Relaxed structures: TiMoN

One point defect at a time was put into TiMoN: N vacancy; Ti vacancy. The perfect cell has 24 atoms. Its lattice was held, and the atoms relaxed.

TiMoN (P4/nmm), relaxed in r2SCAN (VASP):
{"group": "P4/nmm", "origin": 2, "cell": {"a": 3.059, "c": 7.595}, "sites": [["Mo", "2c", 0.25, 0.25, 0.5927], ["N", "2c", 0.25, 0.25, 0.8706], ["Ti", "2c", 0.25, 0.25, 0.1423]]}

A neutral N vacancy in TiMoN (P4/nmm), 24-atom cell, relaxed in r2SCAN (VASP):
{"group": "I4mm", "cell": {"a": 6.119, "c": 15.19}, "sites": [["Mo", "2a", 0, 0, 0.307], ["Mo", "2a", 0, 0, 0.7924], ["Mo", "4b", 0, 0.5, 0.2971], ["Mo", "8c", 0.2471, 0.2471, 0.2035], ["N", "2a", 0, 0, 0.9338], ["N", "4b", 0, 0.5, 0.4352], ["N", "8c", 0.2484, 0.2484, 0.5635], ["Ti", "2a", 0, 0, 0.0718], ["Ti", "2a", 0, 0, 0.5791], ["Ti", "4b", 0, 0.5, 0.0692], ["Ti", "8c", 0.2427, 0.2427, 0.9276]]}

A neutral N vacancy in TiMoN (P4/nmm), 24-atom cell, relaxed in PBEsol (VASP):
{"group": "I4mm", "cell": {"a": 6.07, "c": 15.129}, "sites": [["Mo", "2a", 0, 0, 0.3066], ["Mo", "2a", 0, 0, 0.7929], ["Mo", "4b", 0, 0.5, 0.2978], ["Mo", "8c", 0.2466, 0.2466, 0.2029], ["N", "2a", 0, 0, 0.9335], ["N", "4b", 0, 0.5, 0.4345], ["N", "8c", 0.2487, 0.2487, 0.5642], ["Ti", "2a", 0, 0, 0.0699], ["Ti", "2a", 0, 0, 0.578], ["Ti", "4b", 0, 0.5, 0.0678], ["Ti", "8c", 0.2424, 0.2424, 0.929]]}

A neutral Ti vacancy in TiMoN (P4/nmm), 24-atom cell, relaxed in r2SCAN (VASP):
{"group": "I4mm", "cell": {"a": 6.119, "c": 15.19}, "sites": [["Mo", "2a", 0, 0, 0.3027], ["Mo", "2a", 0, 0, 0.7884], ["Mo", "4b", 0, 0.5, 0.2952], ["Mo", "8c", 0.2468, 0.2468, 0.2014], ["N", "2a", 0, 0, 0.4354], ["N", "2a", 0, 0, 0.9298], ["N", "4b", 0, 0.5, 0.4341], ["N", "8c", 0.2428, 0.2428, 0.5681], ["Ti", "2a", 0, 0, 0.5643], ["Ti", "4b", 0, 0.5, 0.0683], ["Ti", "8c", 0.2416, 0.2416, 0.9344]]}

A neutral Ti vacancy in TiMoN (P4/nmm), 24-atom cell, relaxed in PBEsol (VASP):
{"group": "I4mm", "cell": {"a": 6.07, "c": 15.129}, "sites": [["Mo", "2a", 0, 0, 0.3039], ["Mo", "2a", 0, 0, 0.7892], ["Mo", "4b", 0, 0.5, 0.2962], ["Mo", "8c", 0.2473, 0.2473, 0.2003], ["N", "2a", 0, 0, 0.4351], ["N", "2a", 0, 0, 0.9297], ["N", "4b", 0, 0.5, 0.4335], ["N", "8c", 0.2446, 0.2446, 0.568], ["Ti", "2a", 0, 0, 0.5646], ["Ti", "4b", 0, 0.5, 0.0674], ["Ti", "8c", 0.2416, 0.2416, 0.9353]]}
